Crystal record: Eu3CoSi2Ge (C2/m)

The starting structure is that of Er3CoSi3 (C2/m), with Er replaced by Eu, and the Si on one of its sites replaced by Ge.

Method
VASP relaxed the atoms and the lattice in PBE+U, with PBE PAW potentials (Si, Co, Ge_d, Eu), a 520 eV cutoff, Gaussian smearing of 0.1 eV, U = 6 eV on Eu f and 7×7×2 k-points along the computed cell's own vectors. The spins are collinear and spin–orbit coupling is left out, so no moment has an orbital part. An atom's moment is the part within a sphere round it, so the atoms' moments needn't add up to the cell's.

Computing times, on virtual CPUs of a shared server
Method | k-points | Work | Runs | Total CPU time
PBE+U (VASP) | 7×7×2 | 1 cell of 14 atoms, relaxed | 4 | 79 h
A total includes any relaxation, mostly from another method's geometry, and further runs for band edges, spin states, other properties or references, whose cells and meshes can differ.

The PBE+U formation energy is against the pure elements, each relaxed by the same method, and has no fitted corrections. In a test on known compounds, such values lay typically 0.05 eV per atom from measured enthalpies, and over 0.18 in one case of ten. It doesn't show whether the crystal is stable against other compounds.

Structure
The crystal is monoclinic, C2/m (No. 12), with a = 11.624 Å, b = 4.334 Å, c = 14.234 Å, β = 112.5°. These and the sites are of the conventional cell, and the computed one has 14 atoms.

Element | Site | Position | Spin moment in PBE+U (μB)
Si | 4i | 0.0700, 0, 0.2511 | −0.03
Si | 4i | 0.1723, 0, 0.5467 | −0.01
Co | 4i | 0.2398, 0, 0.4184 | −0.09
Ge | 4i | 0.1053, 0, 0.0806 | −0.03
Eu | 4i | 0.7521, 0, 0.2317 | 6.74
Eu | 4i | 0.4015, 0, 0.0847 | 6.75
Eu | 4i | 0.5185, 0, 0.3850 | 6.73

Results
Net spin moment of the 14-atom cell: PBE+U gives 42.86 μB
Formation energy: PBE+U gives −0.458 eV/atom
Volume: PBE+U gives 23.67 Å³ per atom

In PBE+U the state given has parallel spins, and no gap or one of under 0.1 eV. Its spins started with sizes of 2.5 μB on Co and 7 μB on Eu. The crystal was relaxed from a start with the spin of Eu opposed to those of the 3d metals. No other order was tried, so the true one is left open. The relaxation kept the symmetry of the atoms and their starting spins. Any distortions of under 0.02 Å were then averaged out.